Relaxed structures: PbSn4S5

A uniaxial stress strained PbSn4S5 along [110]. Positive strain is tensile. Indices refer to the conventional cell of the ordered crystal (I4/mmm). On the cubic axes of the simpler crystal in which Sn and Pb aren't told apart, [110] is of the type <100>. The atoms and the rest of the lattice relaxed, so that the only stress is the imposed one.

PbSn4S5 (I4/mmm), -2% uniaxial strain along [110], relaxed in PBEsol (VASP):
{"group": "Fmmm", "cell": {"a": 5.656, "b": 5.781, "c": 28.927}, "sites": [["Pb", "4a", 0, 0, 0], ["S", "4b", 0, 0, 0.5], ["S", "8i", 0, 0, 0.1026], ["S", "8i", 0, 0, 0.3009], ["Sn", "8i", 0, 0, 0.2002], ["Sn", "8i", 0, 0, 0.3991]]}

PbSn4S5 (I4/mmm), -1% uniaxial strain along [110], relaxed in PBEsol (VASP):
{"group": "Fmmm", "cell": {"a": 5.714, "b": 5.776, "c": 28.899}, "sites": [["Pb", "4a", 0, 0, 0], ["S", "4b", 0, 0, 0.5], ["S", "8i", 0, 0, 0.1025], ["S", "8i", 0, 0, 0.3008], ["Sn", "8i", 0, 0, 0.2002], ["Sn", "8i", 0, 0, 0.3991]]}

PbSn4S5 (I4/mmm), +1% uniaxial strain along [110], relaxed in PBEsol (VASP):
{"group": "Fmmm", "cell": {"a": 5.767, "b": 5.83, "c": 28.845}, "sites": [["Pb", "4a", 0, 0, 0], ["S", "4b", 0, 0, 0.5], ["S", "8i", 0, 0, 0.1024], ["S", "8i", 0, 0, 0.3008], ["Sn", "8i", 0, 0, 0.2002], ["Sn", "8i", 0, 0, 0.3991]]}

PbSn4S5 (I4/mmm), +2% uniaxial strain along [110], relaxed in PBEsol (VASP):
{"group": "Fmmm", "cell": {"a": 5.763, "b": 5.887, "c": 28.817}, "sites": [["Pb", "4a", 0, 0, 0], ["S", "4b", 0, 0, 0.5], ["S", "8i", 0, 0, 0.1024], ["S", "8i", 0, 0, 0.3007], ["Sn", "8i", 0, 0, 0.2002], ["Sn", "8i", 0, 0, 0.3991]]}

PbSn4S5 (I4/mmm), +2% uniaxial strain along [110], other dimensions held, relaxed in PBEsol (VASP):
{"group": "Fmmm", "cell": {"a": 5.772, "b": 5.887, "c": 28.872}, "sites": [["Pb", "4a", 0, 0, 0], ["S", "4b", 0, 0, 0.5], ["S", "8i", 0, 0, 0.1024], ["S", "8i", 0, 0, 0.3008], ["Sn", "8i", 0, 0, 0.2001], ["Sn", "8i", 0, 0, 0.399]]}
